Relaxed structures: MgPd3O6

In MgPd3O6, one Pd atom in 12 (6-fold site) was replaced by Cu, Ir or Au. All runs used one cell of 40 atoms, in which the atoms and the lattice relaxed.

Cu substituting for Pd (6-fold site) in MgPd3O6 (Cmmm), 1 in 12, spin-polarized, relaxed in r2SCAN:
{"group": "C2/m", "cell": {"a": 12.164, "b": 12.387, "c": 7.101, "beta": 125.63}, "sites": [["Cu", "2a", 0, 0, 0], ["Mg", "8j", 0.2462, 0.1237, 0.0002], ["O", "4i", 0.0996, 0.5, 0.8493], ["O", "4i", 0.0997, 0, 0.8489], ["O", "8j", 0.0999, 0.2503, 0.8498], ["O", "8j", 0.1221, 0.1232, 0.1632], ["O", "8j", 0.1234, 0.1253, 0.5829], ["O", "8j", 0.1237, 0.3748, 0.1644], ["O", "8j", 0.1241, 0.3751, 0.5848], ["Pd", "2b", 0, 0.5, 0], ["Pd", "2c", 0, 0, 0.5], ["Pd", "2d", 0, 0.5, 0.5], ["Pd", "4g", 0, 0.2483, 0], ["Pd", "4h", 0, 0.25, 0.5], ["Pd", "8j", 0.2492, 0.1255, 0.4982]]}

Cu substituting for Pd (6-fold site) in MgPd3O6 (Cmmm), 1 in 12, spin-polarized, relaxed in PBEsol:
{"group": "C2/m", "cell": {"a": 12.087, "b": 12.441, "c": 7.051, "beta": 125.56}, "sites": [["Cu", "2a", 0, 0, 0], ["Mg", "8j", 0.2469, 0.1242, 0.0009], ["O", "4i", 0.0972, 0, 0.8487], ["O", "4i", 0.1005, 0.5, 0.8504], ["O", "8j", 0.1002, 0.2503, 0.8502], ["O", "8j", 0.1222, 0.1239, 0.1632], ["O", "8j", 0.1235, 0.3748, 0.1638], ["O", "8j", 0.1238, 0.1252, 0.5854], ["O", "8j", 0.1242, 0.375, 0.5859], ["Pd", "2b", 0, 0.5, 0], ["Pd", "2c", 0, 0, 0.5], ["Pd", "2d", 0, 0.5, 0.5], ["Pd", "4g", 0, 0.2486, 0], ["Pd", "4h", 0, 0.25, 0.5], ["Pd", "8j", 0.2491, 0.1257, 0.4983]]}

Ir substituting for Pd (6-fold site) in MgPd3O6 (Cmmm), 1 in 12, spin-polarized, relaxed in r2SCAN:
{"group": "C2/m", "cell": {"a": 12.149, "b": 12.55, "c": 7.09, "beta": 125.54}, "sites": [["Ir", "2a", 0, 0, 0], ["Mg", "8j", 0.2473, 0.3742, 0.0011], ["O", "4i", 0.0966, 0, 0.8525], ["O", "4i", 0.1006, 0.5, 0.8504], ["O", "8j", 0.101, 0.2491, 0.8507], ["O", "8j", 0.1202, 0.1251, 0.1642], ["O", "8j", 0.1233, 0.3754, 0.1624], ["O", "8j", 0.1237, 0.3748, 0.5847], ["O", "8j", 0.124, 0.1248, 0.5862], ["Pd", "2b", 0, 0.5, 0], ["Pd", "2c", 0, 0, 0.5], ["Pd", "2d", 0, 0.5, 0.5], ["Pd", "4g", 0, 0.2507, 0], ["Pd", "4h", 0, 0.2497, 0.5], ["Pd", "8j", 0.2495, 0.3745, 0.4986]]}

Ir substituting for Pd (6-fold site) in MgPd3O6 (Cmmm), 1 in 12, spin-polarized, relaxed in PBEsol:
{"group": "C2/m", "cell": {"a": 12.095, "b": 12.543, "c": 7.06, "beta": 125.52}, "sites": [["Ir", "2a", 0, 0, 0], ["Mg", "8j", 0.2473, 0.3742, 0.0007], ["O", "4i", 0.0964, 0, 0.852], ["O", "4i", 0.1004, 0.5, 0.8501], ["O", "8j", 0.1008, 0.2489, 0.8505], ["O", "8j", 0.1203, 0.1248, 0.1638], ["O", "8j", 0.1235, 0.3753, 0.1621], ["O", "8j", 0.1239, 0.3748, 0.5855], ["O", "8j", 0.1242, 0.1248, 0.5867], ["Pd", "2b", 0, 0.5, 0], ["Pd", "2c", 0, 0, 0.5], ["Pd", "2d", 0, 0.5, 0.5], ["Pd", "4g", 0, 0.2506, 0], ["Pd", "4h", 0, 0.2497, 0.5], ["Pd", "8j", 0.2495, 0.3745, 0.4986]]}

Au substituting for Pd (6-fold site) in MgPd3O6 (Cmmm), 1 in 12, spin-polarized, relaxed in r2SCAN:
{"group": "C2/m", "cell": {"a": 12.122, "b": 12.681, "c": 7.066, "beta": 125.28}, "sites": [["Au", "2a", 0, 0, 0], ["Mg", "8j", 0.248, 0.3738, 0.9971], ["O", "4i", 0.1009, 0.5, 0.8495], ["O", "4i", 0.102, 0, 0.8525], ["O", "8j", 0.1005, 0.2514, 0.8493], ["O", "8j", 0.1219, 0.1257, 0.5823], ["O", "8j", 0.122, 0.3754, 0.5814], ["O", "8j", 0.1246, 0.3776, 0.1626], ["O", "8j", 0.125, 0.1338, 0.164], ["Pd", "2b", 0, 0.5, 0], ["Pd", "2c", 0, 0, 0.5], ["Pd", "2d", 0, 0.5, 0.5], ["Pd", "4g", 0, 0.2545, 0], ["Pd", "4h", 0, 0.2508, 0.5], ["Pd", "8j", 0.25, 0.3731, 0.4996]]}

Au substituting for Pd (6-fold site) in MgPd3O6 (Cmmm), 1 in 12, spin-polarized, relaxed in PBEsol (doubtful):
{"group": "C2/m", "cell": {"a": 12.063, "b": 12.691, "c": 7.033, "beta": 125.27}, "sites": [["Au", "2a", 0, 0, 0], ["Mg", "8j", 0.2482, 0.3739, 0.9973], ["O", "4i", 0.1008, 0.5, 0.8495], ["O", "4i", 0.102, 0, 0.8522], ["O", "8j", 0.1005, 0.2513, 0.8494], ["O", "8j", 0.1223, 0.1257, 0.5836], ["O", "8j", 0.1224, 0.3752, 0.5827], ["O", "8j", 0.1248, 0.1335, 0.1641], ["O", "8j", 0.1249, 0.3777, 0.1624], ["Pd", "2b", 0, 0.5, 0], ["Pd", "2c", 0, 0, 0.5], ["Pd", "2d", 0, 0.5, 0.5], ["Pd", "4g", 0, 0.2547, 0], ["Pd", "4h", 0, 0.2507, 0.5], ["Pd", "8j", 0.25, 0.3728, 0.4996]]}
